Relaxed structures: NbNi3

In NbNi3, every Nb atom was replaced by Ti or Zn. Each began in the structure of NbNi3, and the atoms and the lattice relaxed within its symmetry.

NbNi3 (I4/mmm), relaxed in PBEsol (Quantum ESPRESSO):
{"group": "I4/mmm", "cell": {"a": 3.589, "c": 7.385}, "sites": [["Nb", "2a", 0, 0, 0], ["Ni", "2b", 0, 0, 0.5], ["Ni", "4d", 0, 0.5, 0.25]]}

TiNi3 (I4/mmm), relaxed in PBEsol (Quantum ESPRESSO):
{"group": "I4/mmm", "cell": {"a": 3.548, "c": 7.193}, "sites": [["Ni", "2b", 0, 0, 0.5], ["Ni", "4d", 0, 0.5, 0.25], ["Ti", "2a", 0, 0, 0]]}

ZnNi3 (I4/mmm), spin-polarized, relaxed in PBEsol (Quantum ESPRESSO):
{"group": "I4/mmm", "cell": {"a": 3.547, "c": 6.916}, "sites": [["Ni", "2b", 0, 0, 0.5], ["Ni", "4d", 0, 0.5, 0.25], ["Zn", "2a", 0, 0, 0]]}

ZnNi3 (I4/mmm), held on the lattice of NbNi3, spin-polarized, relaxed in PBEsol (Quantum ESPRESSO):
{"group": "I4/mmm", "cell": {"a": 3.589, "c": 7.385}, "sites": [["Ni", "2b", 0, 0, 0.5], ["Ni", "4d", 0, 0.5, 0.25], ["Zn", "2a", 0, 0, 0]]}
